Relaxed structures: RbOH

Biaxial strain was applied to RbOH in the (001) plane. Positive strain is tensile. The atoms and the rest of the lattice relaxed, so that the only stress is the imposed one.

RbOH (P21/m), unstable to distortion according to a learned potential, relaxed in PBE (GPAW):
{"group": "P2_1/m", "cell": {"a": 4.223, "b": 4.239, "c": 6.357, "beta": 104.46}, "sites": [["H", "2e", 0.4501, 0.75, 0.4016], ["O", "2e", 0.3261, 0.75, 0.2505], ["Rb", "2e", 0.1741, 0.75, 0.7963]]}

RbOH (P21/m), -0.8% biaxial strain in the (001) plane, relaxed in PBE (GPAW):
{"group": "P2_1/m", "cell": {"a": 4.19, "b": 4.209, "c": 6.391, "beta": 104.49}, "sites": [["H", "2e", 0.4504, 0.75, 0.4018], ["O", "2e", 0.3293, 0.75, 0.2505], ["Rb", "2e", 0.1739, 0.75, 0.7973]]}

RbOH (P21/m), +0.8% biaxial strain in the (001) plane, relaxed in PBE (GPAW):
{"group": "P2_1/m", "cell": {"a": 4.258, "b": 4.277, "c": 6.28, "beta": 104.09}, "sites": [["H", "2e", 0.4518, 0.75, 0.4018], ["O", "2e", 0.318, 0.75, 0.2522], ["Rb", "2e", 0.1756, 0.75, 0.7939]]}

RbOH (P21/m), +1.6% biaxial strain in the (001) plane, relaxed in PBE (GPAW):
{"group": "P2_1/m", "cell": {"a": 4.291, "b": 4.311, "c": 6.179, "beta": 103.44}, "sites": [["H", "2e", 0.4539, 0.75, 0.4014], ["O", "2e", 0.3056, 0.75, 0.256], ["Rb", "2e", 0.1776, 0.75, 0.7902]]}

RbOH (P21/m), +1.6% biaxial strain in the (001) plane, other dimensions held, relaxed in PBE (GPAW):
{"group": "P2_1/m", "cell": {"a": 4.291, "b": 4.311, "c": 6.337, "beta": 104.43}, "sites": [["H", "2e", 0.447, 0.75, 0.3983], ["O", "2e", 0.3166, 0.75, 0.2488], ["Rb", "2e", 0.175, 0.75, 0.7954]]}
